Crystal record: Al4NbC4 (P-3m1)

This crystal was built from Al4ZrC4 (P-3m1) by replacing Zr by Ti, then replacing Ti by Nb.

PBE: plane-wave DFT (GPAW), gave the structure
SevenNet-0: machine-learned potential, relaxed for itself

Computing times, on virtual CPUs of a shared server
Method | k-points | One run
PBE (GPAW) | 12×12×2 | 2.7 min on 8 CPUs
SevenNet-0 | n/a | under 1 s on 1 CPU
One run is the wall time to compute the 18-atom cell from scratch, at fixed geometry with those k-points, plus any analysis of its bands, orbitals and charges, which differs between methods.

The density of states is a broadened average over interpolated bands, and can be 20% or more from the value at the Fermi level itself. The formation energy's elemental references include diamond-cubic C.

Property | PBE | SevenNet-0
Formation energy (eV/atom) | −0.215 | −0.224
Volume per atom (Å³) | 11.52 | 11.61
Bulk modulus (GPa) | n/a | 177
Density of states within 0.4 eV of E_F (states/eV per atom) | 0.14 | n/a

It has no band gap in PBE, and the states at the Fermi level are mainly Nb d and C p.

At 0 K, SevenNet-0 finds no imaginary vibration in a supercell of 72 atoms.

data_Al4NbC4
_symmetry_space_group_name_H-M 'P-3m1'
_symmetry_Int_Tables_number 164
_cell_length_a 3.312
_cell_length_b 3.312
_cell_length_c 21.815
_cell_angle_alpha 90
_cell_angle_beta 90
_cell_angle_gamma 120
loop_
_atom_site_label
_atom_site_fract_x
_atom_site_fract_y
_atom_site_fract_z
C1 0 0 0.5
C2 0 0 0.2486
C3 0 0 0
C4 0.6667 0.3333 0.3653
C5 0.6667 0.3333 0.1185
Al1 0.6667 0.3333 0.4538
Al2 0 0 0.1596
Al3 0 0 0.3493
Al4 0.6667 0.3333 0.2636
Nb1 0.3333 0.6667 0.0546